Relaxed structures: In7GaAsSb7

In In7GaAsSb7, one Sb atom in 14 (site 2 of 7) was replaced by Se, Sn or Te. All runs used one cell of 32 atoms, in which the atoms and the lattice relaxed.

Se substituting for Sb (site 2 of 7) in In7GaAsSb7 (P1), 1 in 14, relaxed in PBEsol:
32
Lattice="0.7051 4.5516 -7.8244 -0.7072 4.5591 7.8286 14.7685 -2.281 -0.0378" pbc="T T T"
In 8.071 2.274 -5.893
Sb 1.365 4.554 -5.267
In 4.178 4.553 -4.946
Sb 12.372 4.546 -4.189
In 0.372 2.284 -3.927
In 0.393 6.82 -3.903
Sb 8.64 2.246 -3.129
In 11.442 2.28 -2.819
Sb 4.7 4.55 -2.178
In 7.507 4.554 -1.978
Sb 0.774 2.283 -1.12
Sb 0.823 6.829 -1.111
In 3.595 2.275 -0.951
In 3.632 6.83 -0.937
As 12.112 2.283 -0.247
As 12.135 6.823 -0.237
Ga 14.601 2.291 -0.058
Ga 14.631 6.814 -0.043
Sb 8.396 -0.002 0.634
Se 8.348 4.559 0.677
In 11.212 -0.006 0.841
In 11.148 4.554 0.849
Sb 4.552 2.304 1.685
Sb 4.56 6.807 1.702
In 7.362 2.278 1.933
Sb 0.583 4.555 2.548
In 3.37 4.553 2.863
Sb 11.63 4.56 3.638
Sb 7.946 2.309 4.7
In 10.758 2.269 5.009
Sb 3.927 4.56 5.608
In 6.712 4.555 5.838

Sn substituting for Sb (site 2 of 7) in In7GaAsSb7 (P1), 1 in 14, relaxed in PBEsol:
32
Lattice="0.6992 4.5227 -7.8207 -0.6986 4.5312 7.8257 14.8917 -2.2626 -0.0132" pbc="T T T"
Sb 1.291 4.524 -5.278
In 4.076 4.524 -4.971
Sb 12.452 4.528 -4.162
In 0.349 2.254 -3.892
In 15.235 4.531 -3.91
Sb 8.697 2.284 -3.119
In 11.514 2.252 -2.789
Sb 4.705 4.53 -2.235
In 7.486 4.524 -1.927
Sb 0.886 2.261 -1.113
Sb 0.859 6.793 -1.11
In 3.701 2.258 -0.93
In 3.68 6.793 -0.927
As 12.283 2.262 -0.226
As 12.273 6.794 -0.228
Ga 14.754 2.254 -0.037
Sb 8.434 0.002 0.705
Sn 8.468 4.53 0.665
In 11.239 4.526 0.836
In 11.267 0.002 0.856
Sb 4.6 2.254 1.722
Sb 4.597 6.803 1.722
In 7.408 2.307 1.953
In 7.408 6.749 1.958
Sb 0.629 4.529 2.551
In 3.425 4.528 2.869
Sb 11.766 4.529 3.643
Sb 7.995 2.245 4.703
In 10.807 2.277 5.032
Sb 4.05 4.527 5.61
In 6.855 4.529 5.865
Ga 14.041 2.278 7.777

Te substituting for Sb (site 2 of 7) in In7GaAsSb7 (P1), 1 in 14, relaxed in PBEsol:
32
Lattice="0.7097 4.5718 -7.8459 -0.71 4.5735 7.8469 14.8519 -2.2868 -0.0365" pbc="T T T"
In 8.052 2.377 -5.856
Sb 1.323 4.571 -5.285
In 4.125 4.572 -4.971
Sb 12.451 4.57 -4.201
In 0.379 2.287 -3.92
In 0.395 6.857 -3.912
Sb 8.699 2.257 -3.125
In 11.52 2.298 -2.833
Sb 4.688 4.571 -2.21
In 7.492 4.573 -2.09
Sb 0.822 2.288 -1.118
Sb 0.836 6.858 -1.114
In 3.643 2.28 -0.954
In 3.654 6.863 -0.948
As 12.224 2.275 -0.257
As 12.233 6.869 -0.254
Ga 14.714 2.29 -0.064
Ga 14.726 6.855 -0.06
Sb 8.449 -0.001 0.635
Te 8.409 4.577 0.681
In 11.281 -0.002 0.847
In 11.359 4.573 0.853
Sb 4.543 2.294 1.705
Sb 4.546 6.851 1.711
In 7.343 2.2 1.989
Sb 0.594 4.574 2.557
In 3.388 4.572 2.872
Sb 11.717 4.573 3.663
Sb 7.993 2.315 4.722
In 10.815 2.272 5.015
Sb 3.964 4.573 5.62
In 6.752 4.572 5.85
